Magnetic moments of Gd5Pb3Sn (P63/mcm)

The starting structure is that of Zr5Pb3Sn (P63/mcm), with Zr replaced by Gd.

VASP relaxed the atoms and the lattice in PBE+U, with PBE PAW potentials (Sn_d, Gd, Pb_d), a 520 eV cutoff, Gaussian smearing of 0.1 eV, U = 6 eV on Gd f and 3×3×4 k-points along the computed cell's own vectors. The spins are collinear and spin–orbit coupling is left out, so no moment has an orbital part. An atom's moment is the part within a sphere round it, so the atoms' moments needn't add up to the cell's. In a test, a search of spin orders like the one below ended with antiparallel spins for three in four known antiferromagnets, and with parallel ones for seven in eight ferromagnets.

Computing times, on virtual CPUs of a shared Intel Xeon server
Method | k-points | Work | Runs | Total CPU time
PBE+U (VASP) | 3×3×4 | 1 cell of 18 atoms, relaxed | 4 | 25 h
A total includes any relaxation, mostly from another method's geometry, and further runs for band edges, spin states, other properties or references, whose cells and meshes can differ.

The PBE+U formation energy is against the pure elements, each relaxed by the same method, and has no fitted corrections. In a test on known compounds, such values lay typically 0.05 eV per atom from measured enthalpies, and over 0.18 in one case of ten. It doesn't show whether the crystal is stable against other compounds.

Property | Method and value
Net spin moment of the 18-atom cell | PBE+U gives 75.15 μB
Formation energy | PBE+U gives −0.562 eV/atom
Volume | PBE+U gives 29.54 Å³ per atom

In PBE+U the state given has parallel spins, and no gap or one of under 0.1 eV. Its spins started with sizes of 7 μB on Gd. The crystal was first relaxed from a start with parallel spins, and two other patterns of signs were then tried at that geometry. The first state is the one given. The nearest other had antiparallel spins that don't cancel, with a net moment of 60.26 μB for this cell, and lay 2 meV per atom of Gd above it. So small a difference leaves the true order open. The relaxation kept the symmetry of the atoms and their starting spins. Any distortions of under 0.02 Å were then averaged out.

The crystal is hexagonal (P63/mcm). Its 18-atom cell in extended XYZ format, in Å:
18
Lattice="9.5898 0 0 -4.7949 8.305 0 0 0 6.6767" pbc="T T T"
Sn 0 0 3.338
Sn 0 0 0
Gd 0 5.537 3.338
Gd 4.795 2.768 3.338
Gd 4.795 2.768 0
Gd 0 5.537 0
Gd 6.998 0 1.669
Gd -3.499 6.06 1.669
Gd 1.296 2.245 1.669
Gd 2.592 0 5.007
Gd -1.296 2.245 5.007
Gd 3.499 6.06 5.007
Pb 3.699 0 1.669
Pb -1.849 3.203 1.669
Pb 2.946 5.102 1.669
Pb 5.891 0 5.007
Pb -2.946 5.102 5.007
Pb 1.849 3.203 5.007

Spin moments in μB, in the same order of atoms:
PBE+U: 0.00 0.00 7.12 7.12 7.12 7.12 6.98 6.98 6.98 6.98 6.98 6.98 −0.05 −0.05 −0.05 −0.05 −0.05 −0.05